Relaxed structures: AlB2As3

Hydrostatic pressure was applied to AlB2As3. The atoms and the lattice relaxed at each pressure.

AlB2As3 (P-3m1), unstable to distortion according to a learned potential, relaxed in LDA (CP2K):
{"group": "P-3m1", "cell": {"a": 3.333, "c": 19.641}, "sites": [["Al", "2c", 0, 0, 0.3475], ["As", "2d", "1/3", "2/3", 0.2115], ["As", "2d", "1/3", "2/3", 0.5737], ["As", "2d", "1/3", "2/3", 0.9192], ["B", "2c", 0, 0, 0.0447], ["B", "2c", 0, 0, 0.2402]]}

AlB2As3 (P-3m1), at 0.5 GPa, relaxed in PBE+D3(BJ) (VASP):
{"group": "P-3m1", "cell": {"a": 3.356, "c": 19.694}, "sites": [["Al", "2c", 0, 0, 0.3478], ["As", "2d", "1/3", "2/3", 0.2114], ["As", "2d", "1/3", "2/3", 0.5724], ["As", "2d", "1/3", "2/3", 0.9189], ["B", "2c", 0, 0, 0.0446], ["B", "2c", 0, 0, 0.2405]]}

AlB2As3 (P-3m1), at 0.5 GPa, relaxed in LDA (CP2K):
{"group": "P-3m1", "cell": {"a": 3.328, "c": 19.551}, "sites": [["Al", "2c", 0, 0, 0.348], ["As", "2d", "1/3", "2/3", 0.2116], ["As", "2d", "1/3", "2/3", 0.5727], ["As", "2d", "1/3", "2/3", 0.9189], ["B", "2c", 0, 0, 0.0448], ["B", "2c", 0, 0, 0.2405]]}

AlB2As3 (P-3m1), at 1 GPa, relaxed in PBE+D3(BJ) (VASP):
{"group": "P-3m1", "cell": {"a": 3.351, "c": 19.619}, "sites": [["Al", "2c", 0, 0, 0.3482], ["As", "2d", "1/3", "2/3", 0.2114], ["As", "2d", "1/3", "2/3", 0.5717], ["As", "2d", "1/3", "2/3", 0.9187], ["B", "2c", 0, 0, 0.0447], ["B", "2c", 0, 0, 0.2407]]}

AlB2As3 (P-3m1), at 1 GPa, relaxed in LDA (CP2K):
{"group": "P-3m1", "cell": {"a": 3.323, "c": 19.471}, "sites": [["Al", "2c", 0, 0, 0.3486], ["As", "2d", "1/3", "2/3", 0.2116], ["As", "2d", "1/3", "2/3", 0.5718], ["As", "2d", "1/3", "2/3", 0.9187], ["B", "2c", 0, 0, 0.0449], ["B", "2c", 0, 0, 0.2407]]}

AlB2As3 (P-3m1), at 1.5 GPa, relaxed in LDA (CP2K):
{"group": "P-3m1", "cell": {"a": 3.318, "c": 19.405}, "sites": [["Al", "2c", 0, 0, 0.349], ["As", "2d", "1/3", "2/3", 0.2117], ["As", "2d", "1/3", "2/3", 0.571], ["As", "2d", "1/3", "2/3", 0.9184], ["B", "2c", 0, 0, 0.045], ["B", "2c", 0, 0, 0.241]]}
